HfZrAs2S2 (Imm2)

The starting structure is a calculated one from the Open Quantum Materials Database.

Our DFT code relaxed the cell in r2SCAN, with our DFT code's soft PAW datasets, plane waves to 500 eV, Gaussian smearing of 0.1 eV. A copy was also relaxed with PBEsol (our DFT code) and the machine-learned potential MACE-MPA-0.

Computing times, on virtual CPUs of a shared AMD EPYC server
Method | k-points | One run
r2SCAN (our DFT code) | 10×10×10 | 3 min on 1 CPU
r2SCAN (VASP) | 10×10×10 | not given
PBEsol (our DFT code) | 10×10×10 | 1.9 min on 1 CPU
r2SCAN+SOC (our DFT code) | 10×10×10 | 3.4 min on 4 CPUs
HISS (our DFT code) | 10×10×10 | 1.9 min on 16 CPUs
HSE06 (our DFT code) | 10×10×10 | 2.5 min on 16 CPUs
MACE-MPA-0 | n/a | under 1 s on 1 CPU
One run is the wall time to compute the 6-atom cell from scratch, at fixed geometry with those k-points, plus any analysis of its bands, orbitals and charges, which differs between methods.

The formation energy's elemental references include the S8 molecule. The density of states is a broadened average over interpolated bands, and can be 20% or more from the value at the Fermi level itself.

The crystal is orthorhombic (Imm2). Its primitive cell in extended XYZ format, in Å:
6
Lattice="-3.6259 0 0 0 5.0962 0 1.813 -2.5481 -6.2127" pbc="T T T"
S -1.813 0 -1.815
S 0 2.548 -0.891
As 0 1.206 -4.487
As 0 -1.206 -4.487
Zr -1.813 2.548 -2.761
Hf -1.813 2.548 -6.203

Property | Method and value
Formation energy (eV/atom) | r2SCAN gives −1.399, PBEsol gives −1.289, MACE-MPA-0 gives −1.161
Volume per atom (Å³) | r2SCAN gives 19.13, PBEsol gives 18.44, MACE-MPA-0 gives 19.34
Bulk modulus (GPa) | PBEsol gives 114, MACE-MPA-0 gives 96
Density of states at E_F (states/eV per atom) | r2SCAN gives 0.17, PBEsol gives 0.17
Shear modulus (GPa) | PBEsol gives 75, MACE-MPA-0 gives 61
Debye temperature from elasticity (K) | PBEsol gives 401, MACE-MPA-0 gives 366
Highest phonon at Γ (cm⁻¹) | PBEsol gives 319, MACE-MPA-0 gives 305

It has no band gap in r2SCAN, and the states at the Fermi level are mainly As p, Zr d and Hf d. It has none in HISS or HSE06 either.

At 0 K, PBEsol finds no imaginary vibration at the zone centre.